ZnCd5Se3S3 (Pm)

ZnCd5Se3S3 was derived from MgCd5Se3Te3 (Pm; itself made from CdTe by substitution) by replacing Mg by Zn, then replacing Te by S.

We optimised the atoms and lattice with plane-wave PBEsol in VASP, keeping the symmetry. We then ran the hybrid HSE06 (VASP) on the result. For comparison we relaxed it with the machine-learned potential PET-MAD-S 1.6.

Computing times, on virtual CPUs of a shared Intel Xeon server
Method | k-points | One run
PBEsol (VASP) | 3×6×2 | not given
r2SCAN (GPAW) | 3×6×2 | 5.1 min on 8 CPUs
HLE17 (VASP) | 3×6×2 | not given
HSE06 (VASP) | 2×3×1 | not given
M06-SX (VASP) | 2×3×1 | not given
PET-MAD-S 1.6 | n/a | under 1 s on 1 CPU
One run is the wall time to compute the 12-atom cell from scratch, at fixed geometry with those k-points, plus any analysis of its bands, orbitals and charges, which differs between methods.

The formation energy's elemental references include the S8 molecule.

The crystal is monoclinic (Pm). Its primitive cell in POSCAR format:
ZnCd5Se3S3
1.0
7.2131 0 -0.0031
0 4.1556 0
-0.0043 0 10.1897
Zn Se Cd S
1 3 5 3
Direct
0.665 0 0.6598
0.5155 0.5 0.7389
0.9842 0 0.7436
0.8294 0.5 0.0944
0.0049 0 0.0017
0.494 0.5 0.9968
0.8305 0.5 0.3518
0.1699 0.5 0.6572
0.3378 0 0.3315
0.171 0.5 0.4101
0.3353 0 0.0825
0.6627 0 0.4317

Zn has 1 S at 2.32 and 3 Se at 2.45 to 2.48 Å.

Property | Method and value
Band gap (eV) | PBEsol gives 0.74, HSE06 gives 1.91
Formation energy (eV/atom) | PBEsol gives −0.603, PET-MAD-S 1.6 gives −0.812
Volume per atom (Å³) | PBEsol gives 25.45, PET-MAD-S 1.6 gives 25.97
Bulk modulus (GPa) | PBEsol gives 59, PET-MAD-S 1.6 gives 56
Harmonic-mean electron mass (m_e) | PBEsol gives 0.083
Harmonic-mean hole mass (m_e) | PBEsol gives 0.21

In PBEsol the gap is direct; the conduction edge is mainly Cd s and S s. HLE17 in the program VASP disagrees on the harmonic-mean hole mass, giving 0.46 m_e.

At 0 K, PBEsol finds no imaginary vibration at the zone centre.